Relaxed structures: Sr2Pt4Ga3Al

A uniaxial stress strained Sr2Pt4Ga3Al along [001]. Positive strain is tensile. The atoms and the rest of the lattice relaxed, so that the only stress is the imposed one.

Sr2Pt4Ga3Al (P-4m2), relaxed in r2SCAN (VASP):
{"group": "P-4m2", "cell": {"a": 4.239, "c": 10.876}, "sites": [["Al", "1d", 0, 0, 0.5], ["Ga", "1c", 0.5, 0.5, 0.5], ["Ga", "2g", 0, 0.5, 0.8695], ["Pt", "1a", 0, 0, 0], ["Pt", "1b", 0.5, 0.5, 0], ["Pt", "2g", 0, 0.5, 0.6303], ["Sr", "2g", 0, 0.5, 0.2479]]}

Sr2Pt4Ga3Al (P-4m2), relaxed in PBEsol (VASP):
{"group": "P-4m2", "cell": {"a": 4.195, "c": 10.888}, "sites": [["Al", "1d", 0, 0, 0.5], ["Ga", "1c", 0.5, 0.5, 0.5], ["Ga", "2g", 0, 0.5, 0.8681], ["Pt", "1a", 0, 0, 0], ["Pt", "1b", 0.5, 0.5, 0], ["Pt", "2g", 0, 0.5, 0.6317], ["Sr", "2g", 0, 0.5, 0.248]]}

Sr2Pt4Ga3Al (P-4m2), -1% uniaxial strain along [001], relaxed in r2SCAN (VASP):
{"group": "P-4m2", "cell": {"a": 4.261, "c": 10.767}, "sites": [["Al", "1d", 0, 0, 0.5], ["Ga", "1c", 0.5, 0.5, 0.5], ["Ga", "2g", 0, 0.5, 0.8702], ["Pt", "1a", 0, 0, 0], ["Pt", "1b", 0.5, 0.5, 0], ["Pt", "2g", 0, 0.5, 0.6298], ["Sr", "2g", 0, 0.5, 0.2474]]}

Sr2Pt4Ga3Al (P-4m2), -1% uniaxial strain along [001], relaxed in PBEsol (VASP):
{"group": "P-4m2", "cell": {"a": 4.214, "c": 10.779}, "sites": [["Al", "1d", 0, 0, 0.5], ["Ga", "1c", 0.5, 0.5, 0.5], ["Ga", "2g", 0, 0.5, 0.8683], ["Pt", "1a", 0, 0, 0], ["Pt", "1b", 0.5, 0.5, 0], ["Pt", "2g", 0, 0.5, 0.6312], ["Sr", "2g", 0, 0.5, 0.2478]]}

Sr2Pt4Ga3Al (P-4m2), +1% uniaxial strain along [001], relaxed in r2SCAN (VASP):
{"group": "P-4m2", "cell": {"a": 4.221, "c": 10.985}, "sites": [["Al", "1d", 0, 0, 0.5], ["Ga", "1c", 0.5, 0.5, 0.5], ["Ga", "2g", 0, 0.5, 0.8696], ["Pt", "1a", 0, 0, 0], ["Pt", "1b", 0.5, 0.5, 0], ["Pt", "2g", 0, 0.5, 0.6307], ["Sr", "2g", 0, 0.5, 0.2483]]}

Sr2Pt4Ga3Al (P-4m2), +1% uniaxial strain along [001], relaxed in PBEsol (VASP):
{"group": "P-4m2", "cell": {"a": 4.179, "c": 10.997}, "sites": [["Al", "1d", 0, 0, 0.5], ["Ga", "1c", 0.5, 0.5, 0.5], ["Ga", "2g", 0, 0.5, 0.8682], ["Pt", "1a", 0, 0, 0], ["Pt", "1b", 0.5, 0.5, 0], ["Pt", "2g", 0, 0.5, 0.6321], ["Sr", "2g", 0, 0.5, 0.2481]]}

Sr2Pt4Ga3Al (P-4m2), +2% uniaxial strain along [001], relaxed in r2SCAN (VASP):
{"group": "P-4m2", "cell": {"a": 4.205, "c": 11.094}, "sites": [["Al", "1d", 0, 0, 0.5], ["Ga", "1c", 0.5, 0.5, 0.5], ["Ga", "2g", 0, 0.5, 0.8698], ["Pt", "1a", 0, 0, 0], ["Pt", "1b", 0.5, 0.5, 0], ["Pt", "2g", 0, 0.5, 0.6308], ["Sr", "2g", 0, 0.5, 0.2484]]}

Sr2Pt4Ga3Al (P-4m2), +2% uniaxial strain along [001], relaxed in PBEsol (VASP):
{"group": "P-4m2", "cell": {"a": 4.163, "c": 11.106}, "sites": [["Al", "1d", 0, 0, 0.5], ["Ga", "1c", 0.5, 0.5, 0.5], ["Ga", "2g", 0, 0.5, 0.8684], ["Pt", "1a", 0, 0, 0], ["Pt", "1b", 0.5, 0.5, 0], ["Pt", "2g", 0, 0.5, 0.6324], ["Sr", "2g", 0, 0.5, 0.2481]]}

Sr2Pt4Ga3Al (P-4m2), +2% uniaxial strain along [001], other dimensions held, relaxed in r2SCAN (VASP):
{"group": "P-4m2", "cell": {"a": 4.239, "c": 11.094}, "sites": [["Al", "1d", 0, 0, 0.5], ["Ga", "1c", 0.5, 0.5, 0.5], ["Ga", "2g", 0, 0.5, 0.8704], ["Pt", "1a", 0, 0, 0], ["Pt", "1b", 0.5, 0.5, 0], ["Pt", "2g", 0, 0.5, 0.63], ["Sr", "2g", 0, 0.5, 0.2483]]}

Sr2Pt4Ga3Al (P-4m2), +2% uniaxial strain along [001], other dimensions held, relaxed in PBEsol (VASP):
{"group": "P-4m2", "cell": {"a": 4.195, "c": 11.106}, "sites": [["Al", "1d", 0, 0, 0.5], ["Ga", "1c", 0.5, 0.5, 0.5], ["Ga", "2g", 0, 0.5, 0.869], ["Pt", "1a", 0, 0, 0], ["Pt", "1b", 0.5, 0.5, 0], ["Pt", "2g", 0, 0.5, 0.6316], ["Sr", "2g", 0, 0.5, 0.2481]]}
